Relaxed structures: InGaN2

One point defect at a time was put into InGaN2: N vacancy (site 5 of 6); Ga vacancy (site 1 of 3). The perfect cell has 36 atoms. Its lattice was held, and the atoms relaxed.

A neutral N vacancy (site 5 of 6) in InGaN2 (P3m1), 36-atom cell, relaxed in LDA (VASP):
{"group": "P31m", "cell": {"a": 5.758, "c": 16.38}, "sites": [["Ga", "1a", 0, 0, 0.4965], ["Ga", "1a", 0, 0, 0.8208], ["Ga", "2b", "1/3", "2/3", 0.4965], ["Ga", "2b", "1/3", "2/3", 0.8333], ["Ga", "3c", 0, 0.6657, 0.3433], ["In", "1a", 0, 0, 0.1788], ["In", "2b", "1/3", "2/3", 0.175], ["In", "3c", 0, 0.6657, 0.663], ["In", "3c", 0, 0.6958, 0.996], ["N", "1a", 0, 0, 0.3095], ["N", "1a", 0, 0, 0.6139], ["N", "2b", "1/3", "2/3", 0.3073], ["N", "2b", "1/3", "2/3", 0.6137], ["N", "2b", "1/3", "2/3", 0.95], ["N", "3c", 0, 0.6662, 0.4616], ["N", "3c", 0, 0.6673, 0.7976], ["N", "3c", 0, 0.669, 0.1257]]}
